Relaxed structures: Bi2Sb4S4Te5

In a sheet of Bi2Sb4S4Te5, one Bi atom in 4 (next to 2 S and 4 Te) was replaced by Ge or Sn. All runs used one cell of 30 atoms, in which the atoms and the in-plane lattice relaxed.

A sheet of Bi2Sb4S4Te5, relaxed in PBEsol:
30
Lattice="10.8978 0.0017 0 -1.5635 8.0749 0 0 0 20.4945" pbc="T T F"
Te 0.803 2.257 6.625
Te 0.022 6.295 6.625
Te 4.886 0.939 6.651
Te 4.104 4.976 6.651
S 7.577 3.549 6.99
S 6.795 7.587 6.99
Bi 9.202 1.765 8.34
Bi 8.42 5.803 8.34
Bi 2.452 0.471 8.419
Bi 1.67 4.508 8.419
Sb 5.531 3.16 8.463
Sb 4.749 7.198 8.463
S 6.996 1.338 10.245
S 6.214 5.375 10.245
Te 10.893 0.002 10.289
S 3.086 2.712 10.317
Te 10.111 4.04 10.289
S 2.304 6.75 10.317
Sb 4.707 0.855 11.908
Sb 3.925 4.893 11.908
Sb 7.596 3.562 12.036
Sb 6.814 7.599 12.036
Sb 0.87 2.259 12.241
Sb 0.088 6.296 12.241
S 5.351 3.144 13.299
S 4.569 7.181 13.299
Te 9.246 1.782 13.765
Te 8.464 5.82 13.765
Te 2.515 0.48 13.914
Te 1.733 4.518 13.914

Ge substituting for Bi (next to 2 S and 4 Te) in a sheet of Bi2Sb4S4Te5, 1 in 4, spin-polarized, relaxed in PBEsol:
30
Lattice="10.7749 -0.0076 0 -1.5526 8.1118 0 0 0 20.4945" pbc="T T F"
Te 0.854 2.207 6.624
Te 0.046 6.417 6.637
Te 4.081 5.013 6.678
Te 4.607 0.907 6.814
S 7.475 3.53 6.996
S 6.659 7.64 7.006
Ge 2.231 0.454 8.182
Bi 9.112 1.772 8.313
Bi 8.315 5.832 8.309
Bi 1.641 4.535 8.441
Sb 5.427 3.177 8.51
Sb 4.643 7.216 8.516
Te 0.125 0.012 10.211
S 6.125 5.402 10.222
S 6.956 1.354 10.257
S 3.066 2.879 10.341
Te 9.975 4.052 10.287
S 2.315 6.583 10.37
Sb 3.803 4.948 11.809
Sb 4.729 0.904 11.975
Sb 6.801 7.647 11.976
Sb 7.499 3.527 12.078
Sb 0.9 2.28 12.219
Sb 0.093 6.306 12.237
S 5.343 2.959 13.349
S 4.593 7.362 13.289
Te 9.185 1.749 13.743
Te 8.327 5.843 13.77
Te 2.501 0.475 13.921
Te 1.685 4.524 13.92

Sn substituting for Bi (next to 2 S and 4 Te) in a sheet of Bi2Sb4S4Te5, 1 in 4, spin-polarized, relaxed in PBEsol:
30
Lattice="10.8428 -0.0095 0 -1.5639 8.1097 0 0 0 20.4945" pbc="T T F"
Te 0.83 2.223 6.636
Te 0.028 6.37 6.645
Te 4.768 0.92 6.75
Te 4.105 5.002 6.668
S 7.535 3.542 6.989
S 6.738 7.623 7.001
Bi 9.17 1.777 8.312
Bi 8.383 5.819 8.312
Sn 2.373 0.473 8.4
Bi 1.649 4.529 8.414
Sb 5.489 3.176 8.493
Sb 4.711 7.211 8.493
S 6.158 5.392 10.232
Te 0.024 0 10.277
S 6.982 1.35 10.258
S 3.072 2.827 10.309
Te 10.051 4.047 10.292
S 2.316 6.623 10.328
Sb 3.833 4.955 11.814
Sb 4.728 0.911 11.953
Sb 7.544 3.532 12.043
Sb 6.788 7.633 12.009
Sb 0.885 2.276 12.23
Sb 0.083 6.314 12.236
S 5.356 2.994 13.31
S 4.543 7.317 13.284
Te 9.224 1.758 13.738
Te 8.391 5.839 13.754
Te 2.507 0.483 13.916
Te 1.699 4.533 13.905
